Relaxed structures: CO2

The crystal structure of CO2 was changed from Pnma to Pna21, anatase or P42/mnm. The composition was held, and the atoms and the lattice relaxed within each structure's symmetry.

CO2 (Pnma), started as Pnma, relaxed in SCAN+rVV10 (VASP):
{"group": "Pnma", "cell": {"a": 8.842, "b": 4.927, "c": 3.569}, "sites": [["C", "4c", 0.1299, 0.25, 0.534], ["O", "4c", 0.0213, 0.25, 0.7185], ["O", "4c", 0.2385, 0.25, 0.3495]]}
